Orthorhombic Ge2Si11C from first principles

Ge2Si11C was built from Sn2Si11C (Imm2; itself made from Si by substitution) by replacing Sn by Ge.

Method
r2SCAN: meta-GGA DFT (VASP), gave the structure
PBEsol: plane-wave DFT (VASP), relaxed for itself
PET-OMat-S: machine-learned potential, relaxed for itself

Computing times, on virtual CPUs of a shared Intel Xeon server
Method | k-points | One run
r2SCAN (VASP) | 8×8×8 | 4.8 min on 8 CPUs
PBEsol (VASP) | 8×8×8 | 3.2 min on 6 CPUs
v2-sregTM (VASP) | 8×8×8 | 4.2 min on 6 CPUs
PET-OMat-S | n/a | under 1 s on 1 CPU
One run is the wall time to compute the 14-atom cell from scratch, at fixed geometry with those k-points, plus any analysis of its bands, orbitals and charges, which differs between methods.

The formation energy's elemental references include diamond-cubic C. The density of states is a broadened average over interpolated bands, and can be 20% or more from the value at the Fermi level itself.

Properties
Property | r2SCAN | PBEsol | PET-OMat-S
Band gap (eV) | 0.03 | 0.00 | n/a
Formation energy (eV/atom) | 0.138 | 0.136 | 0.132
Volume per atom (Å³) | 18.83 | 18.74 | 19.12
Bulk modulus (GPa) | n/a | n/a | 90
Density of states within 0.4 eV of E_F (states/eV per atom) | n/a | 0.08 | n/a

The r2SCAN gap is so narrow that the bands may be crossed or inverted.

Stability
At 0 K, PET-OMat-S finds no imaginary vibration in a supercell of 56 atoms. In r2SCAN it is unstable against its elements.

Structure
data_Ge2Si11C
_symmetry_space_group_name_H-M 'Imm2'
_symmetry_Int_Tables_number 44
_cell_length_a 3.755
_cell_length_b 3.759
_cell_length_c 37.343
_cell_angle_alpha 90
_cell_angle_beta 90
_cell_angle_gamma 90
loop_
_atom_site_label
_atom_site_fract_x
_atom_site_fract_y
_atom_site_fract_z
C1 0 0 0.358
Si1 0 0.5 0.1057
Si2 0 0 0.0688
Si3 0.5 0 0.1823
Si4 0 0.5 0.2561
Si5 0 0 0.2192
Si6 0.5 0 0.3321
Si7 0 0.5 0.3842
Si8 0.5 0 0.4578
Si9 0 0 0.921
Si10 0.5 0 0.0318
Si11 0 0 0.4948
Ge1 0 0 0.644
Ge2 0 0 0.7941